Relaxed structures: MgZnO2

In MgZnO2, one Zn atom in 7 was replaced by Al or Ga. All runs used one cell of 28 atoms, in which the atoms and the lattice relaxed.

Al substituting for Zn in MgZnO2 (R-3m), 1 in 7, relaxed in PBEsol (VASP):
{"group": "R-3", "cell": {"a": 7.987, "c": 14.652}, "sites": [["Al", "3a", 0, 0, 0], ["Mg", "3b", 0, 0, 0.5], ["Mg", "18f", 0.0465, 0.8077, 0.1675], ["O", "6c", 0, 0, 0.2471], ["O", "18f", 0.0452, 0.8257, 0.9197], ["O", "18f", 0.0503, 0.8089, 0.421], ["Zn", "18f", 0.0454, 0.8104, 0.6659]]}

Ga substituting for Zn in MgZnO2 (R-3m), 1 in 7, relaxed in PBEsol (VASP):
{"group": "R-3", "cell": {"a": 8.006, "c": 14.704}, "sites": [["Ga", "3a", 0, 0, 0], ["Mg", "3b", 0, 0, 0.5], ["Mg", "18f", 0.0477, 0.8083, 0.1676], ["O", "6c", 0, 0, 0.2471], ["O", "18f", 0.0467, 0.8172, 0.9165], ["O", "18f", 0.0485, 0.809, 0.42], ["Zn", "18f", 0.0448, 0.8105, 0.6664]]}
